Crystal record: TiPt2Se4Te2 (C2/m)

TiPt2Se4Te2 was modelled from VPt2Se4Te2 (C2/m; itself made from PtSe2 by substitution) by replacing V by Ti.

PBEsol: plane-wave DFT (GPAW), gave the structure
PET-OMat-S: machine-learned potential, relaxed for itself

Computing times, on virtual CPUs of a shared server
Method | k-points | One run
PBEsol (GPAW) | 6×6×6 | 3.1 min on 6 CPUs
rSCAN (VASP) | 6×6×6 | not given
PET-OMat-S | n/a | under 1 s on 1 CPU
One run is the wall time to compute the 9-atom cell from scratch, at fixed geometry with those k-points, plus any analysis of its bands, orbitals and charges, which differs between methods.

The cell's proportions changed by 37% as it relaxed. A machine-learned potential finds that this structure, once disturbed, distorts and gains at least 21 meV per atom.

data_TiPt2Se4Te2
_symmetry_space_group_name_H-M 'C2/m'
_symmetry_Int_Tables_number 12
_cell_length_a 6.401
_cell_length_b 10.943
_cell_length_c 6.309
_cell_angle_alpha 90
_cell_angle_beta 104.76
_cell_angle_gamma 90
loop_
_atom_site_label
_atom_site_fract_x
_atom_site_fract_y
_atom_site_fract_z
Ti1 0 0 0
Se1 0.2323 0.1671 0.2321
Te1 0.7183 0 0.2656
Pt1 0 0.3294 0

Ti has 4 Se at 2.57 and 2 Te at 2.76 Å.

At 0 K, PET-OMat-S finds it unstable, with imaginary vibration at the zone centre (down to 105i cm⁻¹).

Formation energy (eV/atom): PBEsol gives −0.490, PET-OMat-S gives −0.521
Volume per atom (Å³): PBEsol gives 23.74, PET-OMat-S gives 28.83

It has no band gap in PBEsol. Local-orbital PBE in the program CP2K has no result, as it didn't converge within the allowed steps. Local-orbital LDA in the program SIESTA has no result, as it relaxes the crystal to another structure.